Relaxed structures: Fe4Ni2InGa

In Fe4Ni2InGa, every In atom was replaced by Zn, Sn or Pb. Each began in the structure of Fe4Ni2InGa, and the atoms and the lattice relaxed within its symmetry.

Fe4Ni2InGa (P-4m2), spin-polarized, relaxed in PBEsol (VASP):
{"group": "P-4m2", "cell": {"a": 4.059, "c": 5.91}, "sites": [["Fe", "1a", 0, 0, 0], ["Fe", "1c", 0.5, 0.5, 0.5], ["Fe", "2g", 0, 0.5, 0.2661], ["Ga", "1d", 0, 0, 0.5], ["In", "1b", 0.5, 0.5, 0], ["Ni", "2g", 0, 0.5, 0.7339]]}
